Relaxed structures: Sr3Ag2In9

One point defect at a time was put into Sr3Ag2In9: In-on-Sr antisite (17-fold site); In interstitial; H interstitial. The perfect cell has 28 atoms. Its lattice was held, and the atoms relaxed.

Sr3Ag2In9 (C2/m), relaxed in r2SCAN:
{"group": "C2/m", "cell": {"a": 14.934, "b": 10.741, "c": 4.875, "beta": 108.99}, "sites": [["Ag", "4h", 0, 0.317, 0.5], ["In", "2b", 0, 0.5, 0], ["In", "8j", 0.141, 0.2832, 0.1411], ["In", "8j", 0.1529, 0.135, 0.653], ["Sr", "2a", 0, 0, 0], ["Sr", "4i", 0.1975, 0.5, 0.6975]]}

Sr3Ag2In9 (C2/m), relaxed in PBEsol:
{"group": "C2/m", "cell": {"a": 14.69, "b": 10.635, "c": 4.834, "beta": 109.14}, "sites": [["Ag", "4h", 0, 0.3197, 0.5], ["In", "2b", 0, 0.5, 0], ["In", "8j", 0.1406, 0.2839, 0.1407], ["In", "8j", 0.1515, 0.1351, 0.6516], ["Sr", "2a", 0, 0, 0], ["Sr", "4i", 0.199, 0.5, 0.699]]}

Sr3Ag2In9 (C2/m), relaxed in r2SCAN+D3(BJ):
{"group": "C2/m", "cell": {"a": 14.806, "b": 10.669, "c": 4.842, "beta": 109.04}, "sites": [["Ag", "4h", 0, 0.3189, 0.5], ["In", "2b", 0, 0.5, 0], ["In", "8j", 0.1409, 0.2835, 0.1409], ["In", "8j", 0.1524, 0.135, 0.6524], ["Sr", "2a", 0, 0, 0], ["Sr", "4i", 0.1985, 0.5, 0.6986]]}

A neutral In-on-Sr antisite (17-fold site) in Sr3Ag2In9 (C2/m), 28-atom cell, relaxed in r2SCAN:
28
Lattice="2.4334 5.3704 -7.0593 2.4334 -5.3704 -7.0593 -9.7493 0 -0.0055" pbc="T T T"
Sr 0.015 0 -14.108
Sr 4.838 0 -14.085
In -2.472 -1.458 -11.986
In -2.472 1.458 -11.986
In 2.456 -1.443 -11.896
In 2.456 1.443 -11.896
Sr -0.022 0 -9.847
In -4.828 0 -9.739
In -2.485 -2.302 -9.077
In -2.485 2.302 -9.077
In 2.458 -2.294 -9.033
In 2.458 2.294 -9.033
Ag -0.006 -2.035 -7.055
Ag -4.859 -1.86 -7.145
In -2.361 0 -7.06
Ag -4.859 1.86 -7.145
Ag -0.006 2.035 -7.055
In 2.372 0 -7.044
In -7.313 -2.315 -5.086
In -2.443 -2.332 -5.111
In -7.313 2.315 -5.086
In -2.443 2.332 -5.111
Sr -4.885 0 -4.265
Sr -0.003 0 -4.255
In -2.445 -1.453 -2.189
In -2.445 1.453 -2.189
In -7.324 -1.437 -2.147
In -7.324 1.437 -2.147

A neutral In-on-Sr antisite (17-fold site) in Sr3Ag2In9 (C2/m), 28-atom cell, relaxed in PBEsol:
28
Lattice="2.4128 5.3175 -6.9375 2.4128 -5.3175 -6.9375 -9.668 0 -0.0058" pbc="T T T"
Sr 0.038 0 -13.863
Sr 4.775 0 -13.829
In -2.443 -1.454 -11.844
In -2.443 1.454 -11.844
In 2.43 -1.432 -11.694
In 2.43 1.432 -11.694
In -4.791 0 -9.667
Sr -0.029 0 -9.701
In -2.466 -2.269 -8.935
In 2.43 -2.268 -8.857
In -2.466 2.269 -8.935
In 2.43 2.268 -8.857
Ag -4.818 -1.736 -7.038
Ag -4.818 1.736 -7.038
Ag 0.002 -1.998 -6.928
In -2.314 0 -6.948
In 2.333 0 -6.906
Ag 0.002 1.998 -6.928
In -7.252 -2.285 -4.975
In -2.421 -2.296 -5.031
In -7.252 2.285 -4.975
In -2.421 2.296 -5.031
Sr -4.852 0 -4.156
Sr 0.004 0 -4.15
In -2.428 -1.441 -2.139
In -2.428 1.441 -2.139
In -7.265 -1.429 -2.049
In -7.265 1.429 -2.049

A neutral In-on-Sr antisite (17-fold site) in Sr3Ag2In9 (C2/m), 28-atom cell, relaxed in r2SCAN+D3(BJ):
28
Lattice="2.4178 5.3346 -6.9969 2.4178 -5.3346 -6.9969 -9.6844 0 -0.0046" pbc="T T T"
Sr 0.021 0 -13.981
Sr 4.804 0 -13.957
In -2.453 -1.45 -11.892
In -2.453 1.45 -11.892
In 2.442 -1.433 -11.792
In 2.442 1.433 -11.792
Sr -0.022 0 -9.771
In -4.793 0 -9.692
In -2.467 -2.285 -8.998
In -2.467 2.285 -8.998
In 2.441 -2.277 -8.95
In 2.441 2.277 -8.95
Ag -4.829 -1.817 -7.084
Ag -4.829 1.817 -7.084
Ag -0.004 -2.008 -6.991
In -2.341 0 -6.999
In 2.35 0 -6.98
Ag -0.004 2.008 -6.991
In -2.426 -2.313 -5.065
In -2.426 2.313 -5.065
In -7.263 -2.295 -5.036
In -7.263 2.295 -5.036
Sr -4.853 0 -4.213
Sr -0.001 0 -4.203
In -2.428 -1.442 -2.164
In -2.428 1.442 -2.164
In -7.275 -1.427 -2.114
In -7.275 1.427 -2.114

A neutral In interstitial in Sr3Ag2In9 (C2/m), 28-atom cell, relaxed in r2SCAN:
29
Lattice="2.4334 5.3704 -7.0593 2.4334 -5.3704 -7.0593 -9.7493 0 -0.0055" pbc="T T T"
In -2.436 1.614 -11.958
In -2.359 -1.241 -11.945
In 2.497 -1.231 -11.89
Sr -4.771 0.167 -9.971
Sr 0.002 0.199 -9.928
In -2.391 2.525 -9.166
In 2.477 2.513 -9.21
In 0.109 -3.753 -9.147
In -2.3 -2.204 -9.144
In 2.51 -2.084 -8.956
Sr -7.214 -5.255 -7.084
Sr -2.38 -5.241 -7.082
Ag -4.146 -2.344 -7.089
Ag 0.019 -1.841 -7.062
Ag -5.814 -0.324 -7.101
In -2.392 0.133 -7.08
In 1.492 0.623 -7.069
In -4.881 2.271 -7.115
Ag -0.52 2.493 -7.046
In -7.257 -2.078 -5.267
In 0.109 -3.772 -4.983
In -2.291 -2.197 -4.997
In -7.295 2.537 -4.987
In -2.385 2.514 -4.936
Sr -4.733 0.161 -4.23
Sr -0.017 0.204 -4.207
In -7.239 -1.251 -2.35
In -2.341 -1.236 -2.162
In -7.295 1.582 -2.221

A neutral In interstitial in Sr3Ag2In9 (C2/m), 28-atom cell, relaxed in PBEsol (doubtful: a reported test of magnetic order or of stability may not show what is said of it):
29
Lattice="2.4128 5.3175 -6.9375 2.4128 -5.3175 -6.9375 -9.668 0 -0.0058" pbc="T T T"
In -2.394 1.572 -11.761
In 2.573 1.57 -11.753
In -2.362 -1.242 -11.654
In 2.542 -1.244 -11.639
Sr -4.691 0.14 -9.769
Sr -0.015 0.172 -9.802
In -2.335 2.516 -9.017
In -2.306 -2.224 -8.874
In 2.496 2.4 -8.912
In 2.518 -2.031 -8.706
Sr -7.118 -5.214 -6.96
Sr -2.374 -5.187 -6.961
Ag -4.423 -2.184 -6.992
In 1.265 0.422 -6.973
In -4.631 2.456 -7.018
Ag -0.086 -1.973 -6.918
Ag -5.821 0.068 -6.937
In -2.405 0.148 -6.945
Ag -0.459 2.497 -6.905
In -7.145 -2.031 -5.315
In -7.204 2.403 -5.054
In -2.306 -2.223 -4.99
In -2.332 2.514 -4.835
Sr -4.632 0.163 -4.148
Sr -0.048 0.163 -4.119
In -7.182 -1.232 -2.44
In -7.218 1.566 -2.249
In -2.277 -1.265 -2.147
In -2.27 1.563 -2.052

A neutral In interstitial in Sr3Ag2In9 (C2/m), 28-atom cell, relaxed in r2SCAN+D3(BJ):
29
Lattice="2.4178 5.3346 -6.9969 2.4178 -5.3346 -6.9969 -9.6844 0 -0.0046" pbc="T T T"
In -2.344 -1.232 -11.812
In 2.488 -1.223 -11.772
In -2.413 1.594 -11.834
Sr -4.737 0.168 -9.888
Sr 0 0.192 -9.842
In 0.123 -3.736 -9.059
In -2.369 2.511 -9.074
In 2.465 2.477 -9.105
In -2.29 -2.2 -9.036
In 2.508 -2.059 -8.845
In -4.808 2.331 -7.06
Sr -7.149 -5.223 -7.021
Sr -2.373 -5.209 -7.019
Ag -4.195 -2.335 -7.033
Ag -0.028 -1.849 -6.997
Ag -5.73 -0.223 -7.027
In -2.414 0.138 -7.012
In 1.465 0.555 -7.013
Ag -0.49 2.459 -6.974
In -7.192 -2.059 -5.264
In -2.288 -2.192 -4.967
In -7.249 2.503 -4.984
In 0.117 -3.748 -4.931
In -2.362 2.502 -4.886
Sr -4.686 0.169 -4.178
Sr -0.029 0.191 -4.173
In -7.193 -1.241 -2.372
In -7.245 1.565 -2.236
In -2.319 -1.234 -2.141

A neutral H interstitial in Sr3Ag2In9 (C2/m), 28-atom cell, relaxed in r2SCAN:
29
Lattice="2.4334 5.3704 -7.0593 2.4334 -5.3704 -7.0593 -9.7493 0 -0.0055" pbc="T T T"
In -2.452 1.421 -12.058
In 2.432 -1.457 -11.991
In 2.411 1.442 -12.001
In -2.464 -1.538 -11.84
Sr -4.879 0.018 -9.901
Sr -0.026 -0.021 -9.877
In 2.442 -2.336 -9.07
In 2.409 2.313 -9.068
In -2.464 -2.363 -8.971
In -2.438 2.302 -9.038
H -4.887 -4.61 -7.075
Ag -0.013 -1.957 -7.072
Ag -4.887 -1.684 -7.075
In -2.412 0.006 -7.054
In 2.387 0.006 -7.09
Ag -4.887 2.006 -7.075
Ag -0.013 1.954 -7.072
Sr -7.244 5.334 -7.09
Sr -2.53 5.334 -7.059
In -7.31 -2.363 -5.178
In -2.467 -2.336 -5.074
In -7.336 2.302 -5.111
In -2.434 2.313 -5.075
Sr 0.001 -0.021 -4.267
Sr -4.896 0.018 -4.248
In -7.31 -1.538 -2.309
In -2.457 -1.457 -2.153
In -7.322 1.421 -2.091
In -2.436 1.442 -2.143

A neutral H interstitial in Sr3Ag2In9 (C2/m), 28-atom cell, relaxed in PBEsol:
29
Lattice="2.4128 5.3175 -6.9375 2.4128 -5.3175 -6.9375 -9.668 0 -0.0058" pbc="T T T"
In 2.41 -1.441 -11.81
In -2.432 1.415 -11.836
In 2.394 1.43 -11.829
In -2.443 -1.513 -11.65
Sr -4.844 0.016 -9.739
Sr -0.021 -0.018 -9.726
In 2.417 -2.304 -8.906
In -2.419 2.278 -8.879
In 2.389 2.288 -8.92
In -2.443 -2.329 -8.801
H -4.847 -4.613 -6.953
Ag -0.013 -1.887 -6.95
Ag -4.847 -1.71 -6.953
In 2.382 0.016 -6.971
Ag -0.013 1.892 -6.95
Ag -4.847 1.974 -6.953
Sr -7.176 5.278 -6.968
In -2.407 0.016 -6.929
Sr -2.517 5.278 -6.938
In -7.251 -2.329 -5.105
In -2.443 -2.304 -4.995
In -7.274 2.278 -5.027
In -2.414 2.288 -4.98
Sr -4.849 0.016 -4.167
Sr -0.005 -0.018 -4.174
In -7.251 -1.513 -2.256
In -2.436 -1.441 -2.09
In -7.261 1.415 -2.07
In -2.419 1.43 -2.071

A neutral H interstitial in Sr3Ag2In9 (C2/m), 28-atom cell, relaxed in r2SCAN+D3(BJ):
29
Lattice="2.4178 5.3346 -6.9969 2.4178 -5.3346 -6.9969 -9.6844 0 -0.0046" pbc="T T T"
In 2.417 -1.445 -11.889
In -2.434 1.411 -11.943
In 2.398 1.432 -11.903
In -2.446 -1.523 -11.737
Sr -4.847 0.017 -9.819
Sr -0.023 -0.019 -9.799
In 2.425 -2.319 -8.987
In -2.422 2.287 -8.959
In 2.394 2.298 -8.991
In -2.447 -2.345 -8.887
H -4.854 -4.592 -7.012
Ag -0.012 -1.924 -7.009
Ag -4.854 -1.687 -7.012
In -2.4 0.01 -6.991
In 2.377 0.01 -7.028
Ag -0.012 1.927 -7.009
Ag -4.854 1.982 -7.012
Sr -7.197 5.297 -7.026
Sr -2.511 5.297 -6.997
In -7.261 -2.345 -5.136
In -7.286 2.287 -5.064
In -2.448 -2.319 -5.032
In -2.418 2.298 -5.027
Sr -4.861 0.017 -4.204
Sr 0 -0.019 -4.22
In -7.262 -1.523 -2.286
In -2.44 -1.445 -2.129
In -7.274 1.411 -2.08
In -2.422 1.432 -2.116
